Relaxed structures: WMoP3As

One point defect at a time was put into WMoP3As: P vacancy (next to 1 P); Mo vacancy; As-on-Mo antisite. The perfect cell has 36 atoms. Its lattice was held, and the atoms relaxed.

WMoP3As (Cm), relaxed in PBEsol (VASP):
{"group": "Cm", "cell": {"a": 11.29, "b": 3.164, "c": 5.038, "beta": 90.94}, "sites": [["As", "2a", 0.2948, 0.5, 0.2965], ["Mo", "2a", 0.0911, 0.5, 0.5021], ["P", "2a", 0.0691, 0, 0.1173], ["P", "2a", 0.2013, 0, 0.8018], ["P", "2a", 0.4339, 0.5, 0.625], ["W", "2a", 0.4098, 0, 0.9913]]}

A neutral P vacancy (next to 1 P) in WMoP3As (Cm), 36-atom cell, relaxed in PBEsol (VASP):
35
Lattice="5.6033 -4.7459 -4.9917 -5.6033 -4.7459 4.9917 -5.6862 4.7459 -5.0841" pbc="T T T"
P -0.819 0 -8.196
Mo 0.916 -1.618 -7.559
As -2.394 -3.202 -6.506
As -2.37 0 -6.54
P 0.773 -3.156 -5.665
P -4.917 -1.589 -5.674
P -4.917 1.589 -5.674
W -1.061 -1.596 -5.006
P -3.405 -1.616 -4.071
P -3.405 1.616 -4.071
P 2.229 -3.137 -4.02
P -0.744 -6.316 -3.179
P -0.744 -3.176 -3.179
P -6.443 -1.57 -3.193
P -0.776 0 -3.158
P -6.443 1.57 -3.193
Mo -4.688 -3.128 -2.567
Mo -4.636 0 -2.583
Mo 1.015 -4.746 -2.53
Mo 0.993 -1.569 -2.507
As -2.338 -6.292 -1.557
As -2.338 -3.2 -1.557
As -7.997 -1.544 -1.514
As -2.327 0 -1.508
P -4.86 -4.746 -0.676
P -4.83 -1.59 -0.673
P -10.439 0 -0.443
W -6.558 0 -0.081
W -1.024 -7.897 0.039
W -1.026 -4.746 0.034
W -6.664 -3.15 -0.014
W -1.024 -1.595 0.039
P -3.385 -4.746 0.97
P -3.374 -1.609 0.972
Mo -4.611 -3.177 2.485

A neutral Mo vacancy in WMoP3As (Cm), 36-atom cell, relaxed in PBEsol (VASP):
35
Lattice="5.6033 -4.7459 -4.9917 -5.6033 -4.7459 4.9917 -5.6862 4.7459 -5.0841" pbc="T T T"
P -0.828 0 -8.119
Mo 0.986 -1.58 -7.538
As -2.383 -3.121 -6.57
As -2.48 0 -6.5
P -4.947 -1.552 -5.723
P -4.947 1.552 -5.723
P 0.743 -3.231 -5.59
W -1.091 -4.746 -5.02
W -1.048 -1.574 -4.996
P -3.425 -4.746 -4.071
P -3.426 -1.574 -4.095
P -3.426 1.574 -4.095
P 2.276 -3.337 -4.001
P -0.764 -6.336 -3.211
P -0.764 -3.156 -3.211
P -6.407 -1.593 -3.189
P -0.801 0 -3.162
P -6.407 1.593 -3.189
Mo -4.643 0 -2.566
Mo -4.618 -3.166 -2.546
Mo 0.987 -1.606 -2.523
As -7.987 -1.624 -1.578
As -2.285 -6.313 -1.512
As -2.285 -3.178 -1.512
As -2.327 0 -1.51
P -10.49 0 -0.71
P -4.827 -4.746 -0.633
P -4.861 -1.515 -0.598
W -1.001 -7.925 0.049
W -6.651 -3.172 -0.004
W -1.001 -1.567 0.049
W -1.02 -4.746 0.085
P -3.35 -4.746 0.966
P -3.327 -1.408 0.99
Mo -4.617 -3.139 2.469

A neutral As-on-Mo antisite in WMoP3As (Cm), 36-atom cell, relaxed in PBEsol (VASP):
36
Lattice="5.6033 -4.7459 -4.9917 -5.6033 -4.7459 4.9917 -5.6862 4.7459 -5.0841" pbc="T T T"
P -0.848 0 -8.123
Mo 0.975 -1.564 -7.545
As -2.375 -3.164 -6.52
As -2.446 0 -6.479
P -4.947 -1.575 -5.693
P -4.947 1.575 -5.693
P 0.751 -3.126 -5.639
W -1.008 -4.746 -4.959
W -1.07 -1.562 -5
P 2.28 -2.935 -4.071
P -3.436 -1.582 -4.074
P -3.436 1.582 -4.074
P -3.385 -4.746 -4.045
P -0.83 -6.443 -3.178
P -0.83 -3.049 -3.178
P -6.41 -1.577 -3.159
P -6.41 1.577 -3.159
As 1.164 -4.746 -3.132
P -0.818 0 -3.131
Mo -4.629 -3.182 -2.553
Mo 0.987 -1.522 -2.483
Mo -4.629 0 -2.524
As -2.304 -6.3 -1.489
As -2.304 -3.191 -1.489
As -7.979 -1.582 -1.528
As -2.333 0 -1.456
P -4.85 -4.746 -0.623
P -4.853 -1.62 -0.647
P -10.511 0 -0.621
W -6.673 -3.184 -0.008
W -1.007 -7.899 0.076
W -1.013 -4.746 0.101
W -1.007 -1.593 0.076
P -3.323 -1.81 0.921
P -3.362 -4.746 0.979
Mo -4.617 -3.224 2.509
